Hg2Cd4TeSSe4 (Cm)

Hg2Cd4TeSSe4 was built from HgZn2SSe2 (P3m1; itself made from ZnSe by substitution) by replacing Zn by Cd, then replacing 50% of the S by Te in an ordered pattern.

The geometry is from r2SCAN (500 eV cutoff) under symmetry constraints. Values from the hybrid HSE06 and PBEsol follow a separate relaxation.

Computing times, on virtual CPUs of a shared Intel Xeon server
Method | k-points | One run
r2SCAN | 6×6×6 | 3.8 min on 8 CPUs
PBEsol | 6×6×6 | 3.2 min on 6 CPUs
r2SCAN+D3(BJ) | 6×6×6 | 2.8 min on 6 CPUs
HSE06 | 4×4×4 | 3.9 min on 8 CPUs
HSE03 | 4×4×4 | 3.1 min on 8 CPUs
One run is the wall time to compute the 12-atom cell from scratch, at fixed geometry with those k-points, plus any analysis of its bands, orbitals and charges, which differs between methods. Semilocal runs correct the energies, forces and stresses of HSE06 and HSE03 for a coarse k-mesh, and a single run's time leaves them out.

Spin-orbit coupling is left out of the properties listed below, though the crystal holds Hg and Te. The formation energy's elemental references include the S8 molecule. The HSE06 k-mesh is coarse, which can put its gap about 0.1 eV off.

data_Hg2Cd4TeSSe4
_symmetry_space_group_name_H-M 'Cm'
_symmetry_Int_Tables_number 8
_cell_length_a 22.643
_cell_length_b 4.374
_cell_length_c 7.569
_cell_angle_alpha 90
_cell_angle_beta 109.42
_cell_angle_gamma 90
loop_
_atom_site_label
_atom_site_fract_x
_atom_site_fract_y
_atom_site_fract_z
Te1 0.9584 0 0.6267
S1 0.4583 0 0.122
Cd1 0.9993 0 0.0208
Cd2 0.5017 0 0.4779
Cd3 0.8269 0 0.4873
Cd4 0.3373 0 0.0084
Se1 0.2941 0 0.632
Se2 0.7906 0 0.117
Se3 0.1243 0 0.1317
Se4 0.6256 0 0.6217
Hg1 0.1705 0 0.5089
Hg2 0.6628 0 0.9953

At 0 K, r2SCAN finds no imaginary vibration at the zone centre.

Band gap (eV): r2SCAN gives 0.20, HSE06 gives 0.64, PBEsol gives 0.00
Formation energy (eV/atom): r2SCAN gives −0.556, HSE06 gives −0.578, PBEsol gives −0.416
Volume per atom (Å³): r2SCAN gives 29.46, HSE06 gives 29.52, PBEsol gives 28.70
Bulk modulus (GPa): PBEsol gives 50
Harmonic-mean electron mass (m_e): HSE06 gives 0.066

The r2SCAN gap is so narrow that the bands may be crossed or inverted.